Relaxed structures: Sr6In2O

A uniaxial stress strained Sr6In2O along [111]. Positive strain is tensile. Indices refer to the conventional cell of the ordered crystal (Fm-3m). The atoms and the rest of the lattice relaxed, so that the only stress is the imposed one.

Sr6In2O (Fm-3m), unstable to distortion according to a learned potential, relaxed in PBEsol:
{"group": "Fm-3m", "cell": {"a": 10.543}, "sites": [["In", "8c", 0.25, 0.25, 0.25], ["O", "4a", 0, 0, 0], ["Sr", "24e", 0, 0, 0.2413]]}

Sr6In2O (Fm-3m), unstable to distortion according to a learned potential, relaxed in HSE06:
{"group": "Fm-3m", "cell": {"a": 10.721}, "sites": [["In", "8c", 0.25, 0.25, 0.25], ["O", "4a", 0, 0, 0], ["Sr", "24e", 0, 0, 0.2406]]}

Sr6In2O (Fm-3m), unstable to distortion according to a learned potential, relaxed in HSE12s:
{"group": "Fm-3m", "cell": {"a": 10.722}, "sites": [["In", "8c", 0.25, 0.25, 0.25], ["O", "4a", 0, 0, 0], ["Sr", "24e", 0, 0, 0.2401]]}

Sr6In2O (Fm-3m), -1% uniaxial strain along [111], relaxed in r2SCAN:
{"group": "R-3m", "cell": {"a": 7.565, "c": 18.31}, "sites": [["In", "6c", 0, 0, 0.2503], ["O", "3a", 0, 0, 0], ["Sr", "18h", 0.012, 0.506, 0.7472]]}

Sr6In2O (Fm-3m), -1% uniaxial strain along [111], relaxed in PBEsol:
{"group": "R-3m", "cell": {"a": 7.47, "c": 18.078}, "sites": [["In", "6c", 0, 0, 0.2503], ["O", "3a", 0, 0, 0], ["Sr", "18h", 0.0117, 0.5058, 0.7473]]}

Sr6In2O (Fm-3m), -1% uniaxial strain along [111], relaxed in HSE06:
{"group": "R-3m", "cell": {"a": 7.595, "c": 18.384}, "sites": [["In", "6c", 0, 0, 0.2505], ["O", "3a", 0, 0, 0], ["Sr", "18h", 0.0127, 0.5063, 0.747]]}

Sr6In2O (Fm-3m), -1% uniaxial strain along [111], relaxed in HSE12s:
{"group": "R-3m", "cell": {"a": 7.595, "c": 18.385}, "sites": [["In", "6c", 0, 0, 0.2504], ["O", "3a", 0, 0, 0], ["Sr", "18h", 0.0134, 0.5067, 0.7469]]}

Sr6In2O (Fm-3m), -0.5% uniaxial strain along [111], relaxed in r2SCAN:
{"group": "R-3m", "cell": {"a": 7.557, "c": 18.402}, "sites": [["In", "6c", 0, 0, 0.2502], ["O", "3a", 0, 0, 0], ["Sr", "18h", 0.012, 0.506, 0.7471]]}

Sr6In2O (Fm-3m), -0.5% uniaxial strain along [111], relaxed in PBEsol:
{"group": "R-3m", "cell": {"a": 7.462, "c": 18.169}, "sites": [["In", "6c", 0, 0, 0.2502], ["O", "3a", 0, 0, 0], ["Sr", "18h", 0.0116, 0.5058, 0.7472]]}

Sr6In2O (Fm-3m), -0.5% uniaxial strain along [111], relaxed in HSE06:
{"group": "R-3m", "cell": {"a": 7.588, "c": 18.477}, "sites": [["In", "6c", 0, 0, 0.2502], ["O", "3a", 0, 0, 0], ["Sr", "18h", 0.0126, 0.5063, 0.747]]}

Sr6In2O (Fm-3m), -0.5% uniaxial strain along [111], relaxed in HSE12s:
{"group": "R-3m", "cell": {"a": 7.588, "c": 18.478}, "sites": [["In", "6c", 0, 0, 0.2502], ["O", "3a", 0, 0, 0], ["Sr", "18h", 0.0133, 0.5067, 0.7468]]}

Sr6In2O (Fm-3m), +0.5% uniaxial strain along [111], relaxed in r2SCAN:
{"group": "R-3m", "cell": {"a": 7.543, "c": 18.587}, "sites": [["In", "6c", 0, 0, 0.2498], ["O", "3a", 0, 0, 0], ["Sr", "18h", 0.0119, 0.5059, 0.7469]]}

Sr6In2O (Fm-3m), +0.5% uniaxial strain along [111], relaxed in PBEsol:
{"group": "R-3m", "cell": {"a": 7.448, "c": 18.352}, "sites": [["In", "6c", 0, 0, 0.2498], ["O", "3a", 0, 0, 0], ["Sr", "18h", 0.0115, 0.5058, 0.747]]}

Sr6In2O (Fm-3m), +0.5% uniaxial strain along [111], relaxed in HSE06:
{"group": "R-3m", "cell": {"a": 7.574, "c": 18.662}, "sites": [["In", "6c", 0, 0, 0.2498], ["O", "3a", 0, 0, 0], ["Sr", "18h", 0.0125, 0.5062, 0.7468]]}

Sr6In2O (Fm-3m), +0.5% uniaxial strain along [111], relaxed in HSE12s:
{"group": "R-3m", "cell": {"a": 7.575, "c": 18.664}, "sites": [["In", "6c", 0, 0, 0.2498], ["O", "3a", 0, 0, 0], ["Sr", "18h", 0.0132, 0.5066, 0.7466]]}

Sr6In2O (Fm-3m), +1% uniaxial strain along [111], relaxed in r2SCAN:
{"group": "R-3m", "cell": {"a": 7.537, "c": 18.679}, "sites": [["In", "6c", 0, 0, 0.2497], ["O", "3a", 0, 0, 0], ["Sr", "18h", 0.0119, 0.5059, 0.7468]]}

Sr6In2O (Fm-3m), +1% uniaxial strain along [111], relaxed in PBEsol:
{"group": "R-3m", "cell": {"a": 7.441, "c": 18.443}, "sites": [["In", "6c", 0, 0, 0.2497], ["O", "3a", 0, 0, 0], ["Sr", "18h", 0.0115, 0.5057, 0.7469]]}

Sr6In2O (Fm-3m), +1% uniaxial strain along [111], relaxed in HSE06:
{"group": "R-3m", "cell": {"a": 7.568, "c": 18.755}, "sites": [["In", "6c", 0, 0, 0.2496], ["O", "3a", 0, 0, 0], ["Sr", "18h", 0.0124, 0.5062, 0.7467]]}

Sr6In2O (Fm-3m), +1% uniaxial strain along [111], relaxed in HSE12s:
{"group": "R-3m", "cell": {"a": 7.569, "c": 18.757}, "sites": [["In", "6c", 0, 0, 0.2497], ["O", "3a", 0, 0, 0], ["Sr", "18h", 0.0132, 0.5066, 0.7465]]}

Sr6In2O (Fm-3m), +1% uniaxial strain along [111], other dimensions held, relaxed in r2SCAN:
{"group": "R-3m", "cell": {"a": 7.55, "c": 18.679}, "sites": [["In", "6c", 0, 0, 0.2497], ["O", "3a", 0, 0, 0], ["Sr", "18h", 0.012, 0.506, 0.7468]]}

Sr6In2O (Fm-3m), +1% uniaxial strain along [111], other dimensions held, relaxed in PBEsol:
{"group": "R-3m", "cell": {"a": 7.455, "c": 18.443}, "sites": [["In", "6c", 0, 0, 0.2498], ["O", "3a", 0, 0, 0], ["Sr", "18h", 0.0116, 0.5058, 0.7469]]}

Sr6In2O (Fm-3m), +1% uniaxial strain along [111], other dimensions held, relaxed in HSE06:
{"group": "R-3m", "cell": {"a": 7.581, "c": 18.755}, "sites": [["In", "6c", 0, 0, 0.2497], ["O", "3a", 0, 0, 0], ["Sr", "18h", 0.0126, 0.5063, 0.7467]]}

Sr6In2O (Fm-3m), +1% uniaxial strain along [111], other dimensions held, relaxed in HSE12s:
{"group": "R-3m", "cell": {"a": 7.582, "c": 18.757}, "sites": [["In", "6c", 0, 0, 0.2497], ["O", "3a", 0, 0, 0], ["Sr", "18h", 0.0133, 0.5066, 0.7465]]}
